Relaxed structures: B3P2Sb

One point defect at a time was put into B3P2Sb: B vacancy (site 5 of 6); P vacancy (site 4 of 4); B-on-P antisite (site 4 of 4). The perfect cell has 48 atoms. Its lattice was held, and the atoms relaxed.

A neutral B vacancy (site 5 of 6) in B3P2Sb (P3m1), 48-atom cell, spin-polarized, relaxed in r2SCAN:
{"group": "P3m1", "cell": {"a": 6.773, "c": 16.619}, "sites": [["B", "1a", 0, 0, 0.1693], ["B", "1b", "1/3", "2/3", 0.3563], ["B", "1b", "1/3", "2/3", 0.8226], ["B", "1c", "2/3", "1/3", 0.5117], ["B", "1c", "2/3", "1/3", 0.9771], ["B", "3d", 0.0022, 0.5011, 0.6669], ["B", "3d", 0.1665, 0.3329, 0.9772], ["B", "3d", 0.1675, 0.335, 0.5121], ["B", "3d", 0.3313, 0.1657, 0.8216], ["B", "3d", 0.3337, 0.1668, 0.358], ["B", "3d", 0.5003, 0.0006, 0.1687], ["P", "1a", 0, 0, 0.7845], ["P", "1b", "1/3", "2/3", 0.471], ["P", "1b", "1/3", "2/3", 0.9408], ["P", "1c", "2/3", "1/3", 0.6296], ["P", "3d", 0.0002, 0.5001, 0.7849], ["P", "3d", 0.1744, 0.3489, 0.6289], ["P", "3d", 0.3328, 0.1664, 0.9404], ["P", "3d", 0.3337, 0.1668, 0.4739], ["Sb", "1a", 0, 0, 0.3036], ["Sb", "1c", "2/3", "1/3", 0.1148], ["Sb", "3d", 0.1666, 0.3331, 0.1154], ["Sb", "3d", 0.5005, 0.0009, 0.3028]]}

A neutral B vacancy (site 5 of 6) in B3P2Sb (P3m1), 48-atom cell, spin-polarized, relaxed in PBEsol (doubtful):
{"group": "P3m1", "cell": {"a": 6.738, "c": 16.555}, "sites": [["B", "1a", 0, 0, 0.5121], ["B", "1a", 0, 0, 0.9761], ["B", "1b", "1/3", "2/3", 0.1694], ["B", "1c", "2/3", "1/3", 0.3573], ["B", "1c", "2/3", "1/3", 0.8222], ["B", "3d", 0.0005, 0.5002, 0.9766], ["B", "3d", 0.1665, 0.333, 0.3586], ["B", "3d", 0.1681, 0.3362, 0.821], ["B", "3d", 0.3326, 0.1663, 0.1687], ["B", "3d", 0.3352, 0.1676, 0.667], ["B", "3d", 0.5005, 0.0009, 0.5126], ["P", "1a", 0, 0, 0.6301], ["P", "1b", "1/3", "2/3", 0.7822], ["P", "1c", "2/3", "1/3", 0.4723], ["P", "1c", "2/3", "1/3", 0.9406], ["P", "3d", 0.1665, 0.3331, 0.4746], ["P", "3d", 0.1672, 0.3344, 0.9399], ["P", "3d", 0.3333, 0.1667, 0.7851], ["P", "3d", 0.5064, 0.0129, 0.6299], ["Sb", "1a", 0, 0, 0.1138], ["Sb", "1b", "1/3", "2/3", 0.3035], ["Sb", "3d", 0.0002, 0.5001, 0.1146], ["Sb", "3d", 0.3325, 0.1662, 0.3027]]}

A neutral P vacancy (site 4 of 4) in B3P2Sb (P3m1), 48-atom cell, spin-polarized, relaxed in r2SCAN (doubtful: the cell, or its vacuum, may be too small for this result):
{"group": "P3m1", "cell": {"a": 6.773, "c": 16.619}, "sites": [["B", "1a", 0, 0, 0.3554], ["B", "1a", 0, 0, 0.8109], ["B", "1b", "1/3", "2/3", 0.5109], ["B", "1b", "1/3", "2/3", 0.9782], ["B", "1c", "2/3", "1/3", 0.1791], ["B", "1c", "2/3", "1/3", 0.6651], ["B", "3d", 0.0034, 0.5017, 0.3571], ["B", "3d", 0.167, 0.334, 0.1667], ["B", "3d", 0.1672, 0.3344, 0.6653], ["B", "3d", 0.3332, 0.1666, 0.5096], ["B", "3d", 0.4747, 0.2374, 0.9905], ["B", "3d", 0.5002, 0.0004, 0.8202], ["P", "1a", 0, 0, 0.4714], ["P", "1b", "1/3", "2/3", 0.628], ["P", "1c", "2/3", "1/3", 0.7835], ["P", "3d", 0.0023, 0.5012, 0.4725], ["P", "3d", 0.0072, 0.5036, 0.9372], ["P", "3d", 0.165, 0.3299, 0.7837], ["P", "3d", 0.333, 0.1665, 0.6277], ["Sb", "1b", "1/3", "2/3", 0.1145], ["Sb", "1c", "2/3", "1/3", 0.309], ["Sb", "3d", 0.1668, 0.3336, 0.3021], ["Sb", "3d", 0.3426, 0.1713, 0.1185]]}

A neutral P vacancy (site 4 of 4) in B3P2Sb (P3m1), 48-atom cell, spin-polarized, relaxed in PBEsol (doubtful: the cell, or its vacuum, may be too small for this result):
{"group": "P3m1", "cell": {"a": 6.738, "c": 16.555}, "sites": [["B", "1a", 0, 0, 0.356], ["B", "1a", 0, 0, 0.8096], ["B", "1b", "1/3", "2/3", 0.5112], ["B", "1b", "1/3", "2/3", 0.9776], ["B", "1c", "2/3", "1/3", 0.1789], ["B", "1c", "2/3", "1/3", 0.6652], ["B", "3d", 0.0036, 0.5018, 0.3579], ["B", "3d", 0.1671, 0.3341, 0.167], ["B", "3d", 0.1671, 0.3341, 0.6652], ["B", "3d", 0.3331, 0.1666, 0.51], ["B", "3d", 0.476, 0.238, 0.9899], ["B", "3d", 0.5, 0.0001, 0.8197], ["P", "1a", 0, 0, 0.4721], ["P", "1b", "1/3", "2/3", 0.6285], ["P", "1c", "2/3", "1/3", 0.7837], ["P", "3d", 0.0022, 0.5011, 0.4733], ["P", "3d", 0.0085, 0.5042, 0.9367], ["P", "3d", 0.1651, 0.3302, 0.7838], ["P", "3d", 0.3328, 0.1664, 0.6283], ["Sb", "1b", "1/3", "2/3", 0.1138], ["Sb", "1c", "2/3", "1/3", 0.3089], ["Sb", "3d", 0.167, 0.3339, 0.3018], ["Sb", "3d", 0.3422, 0.1711, 0.1177]]}

A neutral B-on-P antisite (site 4 of 4) in B3P2Sb (P3m1), 48-atom cell, spin-polarized, relaxed in r2SCAN:
{"group": "P3m1", "cell": {"a": 6.773, "c": 16.619}, "sites": [["B", "1a", 0, 0, 0.3574], ["B", "1a", 0, 0, 0.829], ["B", "1a", 0, 0, 0.9454], ["B", "1b", "1/3", "2/3", 0.5122], ["B", "1b", "1/3", "2/3", 0.9751], ["B", "1c", "2/3", "1/3", 0.1675], ["B", "1c", "2/3", "1/3", 0.6678], ["B", "3d", 0.0011, 0.5005, 0.8232], ["B", "3d", 0.1659, 0.3319, 0.1683], ["B", "3d", 0.166, 0.3321, 0.6686], ["B", "3d", 0.3109, 0.1554, 0.9711], ["B", "3d", 0.3331, 0.1666, 0.5117], ["B", "3d", 0.5001, 0.0001, 0.3574], ["P", "1a", 0, 0, 0.4735], ["P", "1b", "1/3", "2/3", 0.6313], ["P", "1c", "2/3", "1/3", 0.7862], ["P", "3d", 0.165, 0.33, 0.7881], ["P", "3d", 0.3329, 0.1664, 0.6305], ["P", "3d", 0.5, 0, 0.4736], ["P", "3d", 0.5008, 0.0017, 0.9416], ["Sb", "1b", "1/3", "2/3", 0.1134], ["Sb", "1c", "2/3", "1/3", 0.3014], ["Sb", "3d", 0.1666, 0.3331, 0.3019], ["Sb", "3d", 0.332, 0.166, 0.1106]]}

A neutral B-on-P antisite (site 4 of 4) in B3P2Sb (P3m1), 48-atom cell, spin-polarized, relaxed in PBEsol:
{"group": "P3m1", "cell": {"a": 6.738, "c": 16.555}, "sites": [["B", "1a", 0, 0, 0.3578], ["B", "1a", 0, 0, 0.8299], ["B", "1a", 0, 0, 0.9448], ["B", "1b", "1/3", "2/3", 0.5124], ["B", "1b", "1/3", "2/3", 0.9747], ["B", "1c", "2/3", "1/3", 0.1675], ["B", "1c", "2/3", "1/3", 0.6677], ["B", "3d", 0.0011, 0.5005, 0.8229], ["B", "3d", 0.1658, 0.3316, 0.1682], ["B", "3d", 0.1661, 0.3321, 0.6687], ["B", "3d", 0.3105, 0.1553, 0.9704], ["B", "3d", 0.3331, 0.1666, 0.5119], ["B", "3d", 0.5, 0.0001, 0.3578], ["P", "1a", 0, 0, 0.4741], ["P", "1b", "1/3", "2/3", 0.6318], ["P", "1c", "2/3", "1/3", 0.7864], ["P", "3d", 0, 0.5, 0.4742], ["P", "3d", 0.1647, 0.3295, 0.7885], ["P", "3d", 0.3329, 0.1664, 0.6309], ["P", "3d", 0.501, 0.0021, 0.9416], ["Sb", "1b", "1/3", "2/3", 0.1127], ["Sb", "1c", "2/3", "1/3", 0.3012], ["Sb", "3d", 0.1665, 0.3331, 0.3017], ["Sb", "3d", 0.3322, 0.1661, 0.1095]]}
